Relaxed structures: SnGeBi2Te5

In SnGeBi2Te5, one Te atom in 20 (next to 6 Bi) was replaced by S or Cl. All runs used one cell of 36 atoms, in which the atoms and the lattice relaxed.

S substituting for Te (next to 6 Bi) in SnGeBi2Te5 (R3m), 1 in 20, relaxed in r2SCAN+rVV10:
{"group": "R3m", "cell": {"a": 8.606, "c": 54.789}, "sites": [["Bi", "3a", 0, 0, 0.19], ["Bi", "3a", 0, 0, 0.5995], ["Bi", "9b", 0.012, 0.506, 0.5973], ["Bi", "9b", 0.1723, 0.3446, 0.5256], ["Ge", "3a", 0, 0, 0.4103], ["Ge", "9b", 0.1667, 0.3334, 0.7436], ["S", "3a", 0, 0, 0.8971], ["Sn", "3a", 0, 0, 0.0081], ["Sn", "9b", 0.0014, 0.5007, 0.0076], ["Te", "3a", 0, 0, 0.1017], ["Te", "3a", 0, 0, 0.295], ["Te", "3a", 0, 0, 0.496], ["Te", "3a", 0, 0, 0.7034], ["Te", "9b", 0.0025, 0.5013, 0.4924], ["Te", "9b", 0.1667, 0.3334, 0.435], ["Te", "9b", 0.1667, 0.3334, 0.2291], ["Te", "9b", 0.167, 0.3339, 0.0372], ["Te", "9b", 0.1678, 0.3355, 0.6317]]}

S substituting for Te (next to 6 Bi) in SnGeBi2Te5 (R3m), 1 in 20, relaxed in rVV10:
{"group": "R3m", "cell": {"a": 8.793, "c": 55.235}, "sites": [["Bi", "3a", 0, 0, 0.4011], ["Bi", "3a", 0, 0, 0.8108], ["Bi", "9b", 0.0111, 0.5055, 0.8086], ["Bi", "9b", 0.1727, 0.3454, 0.7366], ["Ge", "3a", 0, 0, 0.5882], ["Ge", "9b", 0.1668, 0.3336, 0.9218], ["S", "3a", 0, 0, 0.1033], ["Sn", "3a", 0, 0, 0.9919], ["Sn", "9b", 0.1674, 0.3349, 0.3258], ["Te", "3a", 0, 0, 0.2963], ["Te", "3a", 0, 0, 0.5051], ["Te", "3a", 0, 0, 0.7053], ["Te", "3a", 0, 0, 0.8966], ["Te", "9b", 0.0002, 0.5001, 0.1048], ["Te", "9b", 0.0003, 0.5002, 0.8965], ["Te", "9b", 0.001, 0.5005, 0.2958], ["Te", "9b", 0.0023, 0.5012, 0.7022], ["Te", "9b", 0.1679, 0.3359, 0.8419]]}

Cl substituting for Te (next to 6 Bi) in SnGeBi2Te5 (R3m), 1 in 20, relaxed in r2SCAN+rVV10:
{"group": "R3m", "cell": {"a": 8.602, "c": 55.204}, "sites": [["Bi", "3a", 0, 0, 0.0983], ["Bi", "3a", 0, 0, 0.6904], ["Bi", "9b", 0.0014, 0.5007, 0.6907], ["Bi", "9b", 0.0147, 0.5074, 0.1002], ["Cl", "3a", 0, 0, 0.3894], ["Ge", "3a", 0, 0, 0.9102], ["Ge", "9b", 0.1669, 0.3339, 0.2434], ["Sn", "3a", 0, 0, 0.5081], ["Sn", "9b", 0.0029, 0.5015, 0.5083], ["Te", "3a", 0, 0, 0.2034], ["Te", "3a", 0, 0, 0.6013], ["Te", "3a", 0, 0, 0.7966], ["Te", "3a", 0, 0, 0.9929], ["Te", "9b", 0, 0.5, 0.6013], ["Te", "9b", 0.0002, 0.5001, 0.9924], ["Te", "9b", 0.0017, 0.5009, 0.3965], ["Te", "9b", 0.0017, 0.5009, 0.2041], ["Te", "9b", 0.0042, 0.5021, 0.7996]]}

Cl substituting for Te (next to 6 Bi) in SnGeBi2Te5 (R3m), 1 in 20, relaxed in rVV10:
{"group": "R3m", "cell": {"a": 8.804, "c": 55.547}, "sites": [["Bi", "3a", 0, 0, 0.1896], ["Bi", "3a", 0, 0, 0.5983], ["Bi", "9b", 0.0079, 0.504, 0.5987], ["Bi", "9b", 0.1678, 0.3356, 0.5234], ["Cl", "3a", 0, 0, 0.8923], ["Ge", "3a", 0, 0, 0.4117], ["Ge", "9b", 0.1668, 0.3337, 0.7448], ["Sn", "3a", 0, 0, 0.0082], ["Sn", "9b", 0.0013, 0.5007, 0.0082], ["Te", "3a", 0, 0, 0.1031], ["Te", "3a", 0, 0, 0.2958], ["Te", "3a", 0, 0, 0.4928], ["Te", "3a", 0, 0, 0.704], ["Te", "9b", 0.0006, 0.5003, 0.7043], ["Te", "9b", 0.0008, 0.5004, 0.8957], ["Te", "9b", 0.0009, 0.5005, 0.4914], ["Te", "9b", 0.001, 0.5005, 0.2984], ["Te", "9b", 0.1669, 0.3339, 0.4364]]}
